Relaxed structures: Mo3InSe3

Films of Mo3InSe3 were cut with (0001) or (10-10) faces. Each has the bulk's composition, and bare surfaces. Indices refer to the conventional cell of the ordered crystal (P63/m). The in-plane lattice was held at the bulk's, and all atoms relaxed.

The (10-10) surface of Mo3InSe3 (P63/m), 15.2 Å film, relaxed in PBEsol (GPAW):
28
Lattice="8.7451 0 0 0 4.4781 0 0 0 26.2344" pbc="T T F"
Se 3.33 3.359 6.506
Se 6.295 1.12 6.996
In 8.733 3.359 7.051
Mo 3.841 1.12 7.865
Mo 5.345 3.359 8.126
Se 1.418 1.12 8.79
Mo 2.877 3.359 9.052
Mo 5.881 1.12 9.552
Se 7.343 3.359 9.838
Mo 3.405 1.12 10.484
Mo 4.909 3.359 10.735
Se 2.453 3.359 11.617
In 0.013 1.12 11.908
Se 5.406 1.12 12.13
Se 7.711 3.359 14.105
In 4.359 3.359 14.326
Se 1.92 1.12 14.618
Mo 8.209 1.12 15.499
Mo 0.968 3.359 15.751
Se 5.775 1.12 16.396
Mo 7.237 3.359 16.682
Mo 1.495 1.12 17.182
Se 2.954 3.359 17.444
Mo 7.773 1.12 18.108
Mo 0.532 3.359 18.37
In 4.384 1.12 19.183
Se 6.823 3.359 19.238
Se 1.042 1.12 19.728
